Relaxed structures: Ga4Te3Se

Biaxial strain was applied to Ga4Te3Se in the (0001) plane. Positive strain is tensile. The atoms and the rest of the lattice relaxed, so that the only stress is the imposed one.

Ga4Te3Se (P3m1), +0.75% biaxial strain in the (0001) plane, relaxed in PBE+D3(BJ) (GPAW):
{"group": "P3m1", "cell": {"a": 4.037, "c": 16.39}, "sites": [["Ga", "1a", 0, 0, 0.1721], ["Ga", "1a", 0, 0, 0.3212], ["Ga", "1c", "2/3", "1/3", 0.682], ["Ga", "1c", "2/3", "1/3", 0.8317], ["Se", "1a", 0, 0, 0.8963], ["Te", "1a", 0, 0, 0.6029], ["Te", "1c", "2/3", "1/3", 0.0931], ["Te", "1c", "2/3", "1/3", 0.4007]]}

Ga4Te3Se (P3m1), +1.5% biaxial strain in the (0001) plane, relaxed in PBE+D3(BJ) (GPAW):
{"group": "P3m1", "cell": {"a": 4.067, "c": 16.306}, "sites": [["Ga", "1a", 0, 0, 0.1716], ["Ga", "1a", 0, 0, 0.3217], ["Ga", "1c", "2/3", "1/3", 0.6816], ["Ga", "1c", "2/3", "1/3", 0.8323], ["Se", "1a", 0, 0, 0.8961], ["Te", "1a", 0, 0, 0.603], ["Te", "1c", "2/3", "1/3", 0.0931], ["Te", "1c", "2/3", "1/3", 0.4007]]}

Ga4Te3Se (P3m1), +2.25% biaxial strain in the (0001) plane, relaxed in PBE+D3(BJ) (GPAW):
{"group": "P3m1", "cell": {"a": 4.097, "c": 16.229}, "sites": [["Ga", "1a", 0, 0, 0.171], ["Ga", "1a", 0, 0, 0.322], ["Ga", "1c", "2/3", "1/3", 0.6813], ["Ga", "1c", "2/3", "1/3", 0.8329], ["Se", "1a", 0, 0, 0.8959], ["Te", "1a", 0, 0, 0.6033], ["Te", "1c", "2/3", "1/3", 0.0931], ["Te", "1c", "2/3", "1/3", 0.4005]]}

Ga4Te3Se (P3m1), +2.25% biaxial strain in the (0001) plane, other dimensions held, relaxed in PBE+D3(BJ) (GPAW):
{"group": "P3m1", "cell": {"a": 4.097, "c": 16.454}, "sites": [["Ga", "1a", 0, 0, 0.1722], ["Ga", "1a", 0, 0, 0.3214], ["Ga", "1c", "2/3", "1/3", 0.6819], ["Ga", "1c", "2/3", "1/3", 0.8317], ["Se", "1a", 0, 0, 0.8943], ["Te", "1a", 0, 0, 0.6046], ["Te", "1c", "2/3", "1/3", 0.0949], ["Te", "1c", "2/3", "1/3", 0.3991]]}
